Relaxed structures: Al6P5As

Hydrostatic pressure was applied to Al6P5As. The atoms and the lattice relaxed at each pressure.

Al6P5As (P3m1), at 1 GPa, relaxed in PBEsol (Quantum ESPRESSO):
{"group": "P3m1", "cell": {"a": 3.876, "c": 18.982}, "sites": [["Al", "1a", 0, 0, 0.0008], ["Al", "1a", 0, 0, 0.4959], ["Al", "1b", "1/3", "2/3", 0.3309], ["Al", "1b", "1/3", "2/3", 0.8357], ["Al", "1c", "2/3", "1/3", 0.1659], ["Al", "1c", "2/3", "1/3", 0.6708], ["As", "1a", 0, 0, 0.6244], ["P", "1a", 0, 0, 0.1251], ["P", "1b", "1/3", "2/3", 0.4553], ["P", "1b", "1/3", "2/3", 0.96], ["P", "1c", "2/3", "1/3", 0.2902], ["P", "1c", "2/3", "1/3", 0.795]]}

Al6P5As (P3m1), at 2 GPa, relaxed in PBEsol (Quantum ESPRESSO):
{"group": "P3m1", "cell": {"a": 3.862, "c": 18.912}, "sites": [["Al", "1a", 0, 0, 0.0008], ["Al", "1a", 0, 0, 0.4959], ["Al", "1b", "1/3", "2/3", 0.3309], ["Al", "1b", "1/3", "2/3", 0.8357], ["Al", "1c", "2/3", "1/3", 0.1659], ["Al", "1c", "2/3", "1/3", 0.6708], ["As", "1a", 0, 0, 0.6243], ["P", "1a", 0, 0, 0.1251], ["P", "1b", "1/3", "2/3", 0.4553], ["P", "1b", "1/3", "2/3", 0.96], ["P", "1c", "2/3", "1/3", 0.2902], ["P", "1c", "2/3", "1/3", 0.795]]}

Al6P5As (P3m1), at 3 GPa, relaxed in PBEsol (Quantum ESPRESSO):
{"group": "P3m1", "cell": {"a": 3.848, "c": 18.845}, "sites": [["Al", "1a", 0, 0, 0.0008], ["Al", "1a", 0, 0, 0.4959], ["Al", "1b", "1/3", "2/3", 0.3309], ["Al", "1b", "1/3", "2/3", 0.8357], ["Al", "1c", "2/3", "1/3", 0.1659], ["Al", "1c", "2/3", "1/3", 0.6708], ["As", "1a", 0, 0, 0.6243], ["P", "1a", 0, 0, 0.1251], ["P", "1b", "1/3", "2/3", 0.4553], ["P", "1b", "1/3", "2/3", 0.9601], ["P", "1c", "2/3", "1/3", 0.2902], ["P", "1c", "2/3", "1/3", 0.795]]}
